Relaxed structures: LiZrPt2

Hydrostatic pressure was applied to LiZrPt2. The atoms and the lattice relaxed at each pressure.

LiZrPt2 (Fm-3m), unstable to distortion according to a learned potential, relaxed in PBEsol (VASP):
{"group": "Fm-3m", "cell": {"a": 6.343}, "sites": [["Li", "4b", 0, 0, 0.5], ["Pt", "8c", 0.25, 0.25, 0.25], ["Zr", "4a", 0, 0, 0]]}

LiZrPt2 (Fm-3m), unstable to distortion according to a learned potential, relaxed in SCAN (VASP):
{"group": "Fm-3m", "cell": {"a": 6.332}, "sites": [["Li", "4b", 0, 0, 0.5], ["Pt", "8c", 0.25, 0.25, 0.25], ["Zr", "4a", 0, 0, 0]]}

LiZrPt2 (Fm-3m), unstable to distortion according to a learned potential, relaxed in PW91 (SIESTA):
{"group": "Fm-3m", "cell": {"a": 6.428}, "sites": [["Li", "4b", 0, 0, 0.5], ["Pt", "8c", 0.25, 0.25, 0.25], ["Zr", "4a", 0, 0, 0]]}

LiZrPt2 (Fm-3m), at 2 GPa, relaxed in PBEsol (VASP):
{"group": "Fm-3m", "cell": {"a": 6.317}, "sites": [["Li", "4b", 0, 0, 0.5], ["Pt", "8c", 0.25, 0.25, 0.25], ["Zr", "4a", 0, 0, 0]]}

LiZrPt2 (Fm-3m), at 2 GPa, relaxed in PW91 (SIESTA):
{"group": "Fm-3m", "cell": {"a": 6.402}, "sites": [["Li", "4b", 0, 0, 0.5], ["Pt", "8c", 0.25, 0.25, 0.25], ["Zr", "4a", 0, 0, 0]]}

LiZrPt2 (Fm-3m), at 4 GPa, relaxed in PBEsol (VASP):
{"group": "Fm-3m", "cell": {"a": 6.292}, "sites": [["Li", "4b", 0, 0, 0.5], ["Pt", "8c", 0.25, 0.25, 0.25], ["Zr", "4a", 0, 0, 0]]}

LiZrPt2 (Fm-3m), at 4 GPa, relaxed in PW91 (SIESTA):
{"group": "Fm-3m", "cell": {"a": 6.376}, "sites": [["Li", "4b", 0, 0, 0.5], ["Pt", "8c", 0.25, 0.25, 0.25], ["Zr", "4a", 0, 0, 0]]}

LiZrPt2 (Fm-3m), at 6 GPa, relaxed in PBEsol (VASP):
{"group": "Fm-3m", "cell": {"a": 6.268}, "sites": [["Li", "4b", 0, 0, 0.5], ["Pt", "8c", 0.25, 0.25, 0.25], ["Zr", "4a", 0, 0, 0]]}

LiZrPt2 (Fm-3m), at 6 GPa, relaxed in SCAN (VASP):
{"group": "Fm-3m", "cell": {"a": 6.259}, "sites": [["Li", "4b", 0, 0, 0.5], ["Pt", "8c", 0.25, 0.25, 0.25], ["Zr", "4a", 0, 0, 0]]}

LiZrPt2 (Fm-3m), at 6 GPa, relaxed in PW91 (SIESTA):
{"group": "Fm-3m", "cell": {"a": 6.348}, "sites": [["Li", "4b", 0, 0, 0.5], ["Pt", "8c", 0.25, 0.25, 0.25], ["Zr", "4a", 0, 0, 0]]}
